Relaxed structures: AlBNAs

In AlBNAs, every As atom was replaced by P or Sb. Each began in the structure of AlBNAs, and the atoms and the lattice relaxed within its symmetry.

AlBNSb (P-6m2), held on the lattice of AlBNAs, relaxed in PBE+D3(BJ) (GPAW):
{"group": "P-6m2", "cell": {"a": 3.257, "c": 6.483}, "sites": [["Al", "1a", 0, 0, 0], ["B", "1b", 0, 0, 0.5], ["N", "1e", "2/3", "1/3", 0], ["Sb", "1d", "1/3", "2/3", 0.5]]}
